Crystal record: Sn2PN3 (P21)

This crystal was derived from GeN2 (Pa-3) by replacing 25% of the N by P in an ordered pattern, then replacing Ge by Sn.

Structure relaxed by r2SCAN in the program VASP. Also run on that structure: the hybrid HSE06 (VASP). Relaxed separately: PBEsol (VASP).

Computing times, on virtual CPUs of a shared Intel Xeon server
Method | k-points | One run
r2SCAN (VASP) | 7×5×6 | 4.6 min on 2 CPUs
PBEsol (VASP) | 7×5×6 | 2.6 min on 2 CPUs
revTPSS (VASP) | 7×5×6 | 10 min on 1 CPU
HSE06 (VASP) | 4×3×3 | 8.5 min on 16 CPUs
One run is the wall time to compute the 12-atom cell from scratch, at fixed geometry with those k-points, plus any analysis of its bands, orbitals and charges, which differs between methods.

The cell's proportions changed by 24% as it relaxed. The formation energy's elemental references include orthorhombic P. Optical values are for the mean permittivity over polarisations, from direct transitions, broadened by 0.1 eV or more, and lack excitons, local fields and phonons. They have a k-mesh of their own (10×8×10), which can leave them a few per cent off. The onset of absorption is not the band gap. In tests on known crystals, it was typically 23% too low in PBEsol and 8% too low in r2SCAN. Free electrons have Gaussian fillings of 0.2 eV here, and an assumed damping of 0.1 eV. In tests on known metals, the reflectance of orange or red light was typically 5 points off, but up to 30 in coloured ones such as copper and gold.

{"space_group": "P21 (No. 4)", "abc_angstrom": [5.371, 5.424, 5.55], "angles": [90, 91.25, 90], "sites": [["N", "2a", 0.5836, 0.5791, 0.1597], ["N", "2a", 0.4284, 0.421, 0.3064], ["P", "2a", 0.0855, 0.9134, 0.3411], ["N", "2a", 0.9039, 0.0917, 0.1533], ["Sn", "2a", 0.0068, 0.481, 0.2203], ["Sn", "2a", 0.5186, 0.0137, 0.2382]]}

Property | Method and value
Band gap (eV) | r2SCAN gives 0.03, HSE06 gives 0.48, PBEsol gives 0.00
Formation energy (eV/atom) | r2SCAN gives 0.361, PBEsol gives 0.281
Volume per atom (Å³) | r2SCAN gives 13.47, PBEsol gives 13.60
Onset of strong absorption (10 per μm), in eV | r2SCAN gives 1.06
Reflectance at 589 nm (%) | r2SCAN gives 35.7, PBEsol gives 38.4
Refractive index at 589 nm | r2SCAN gives 3.48, PBEsol gives 3.44

LDA in the program GPAW disagrees on the formation energy, giving 0.151 eV/atom. The machine-learned potential MACE-MPA-0 has no result, as its cell changes shape by over a third as it relaxes.

In r2SCAN it is unstable against its elements.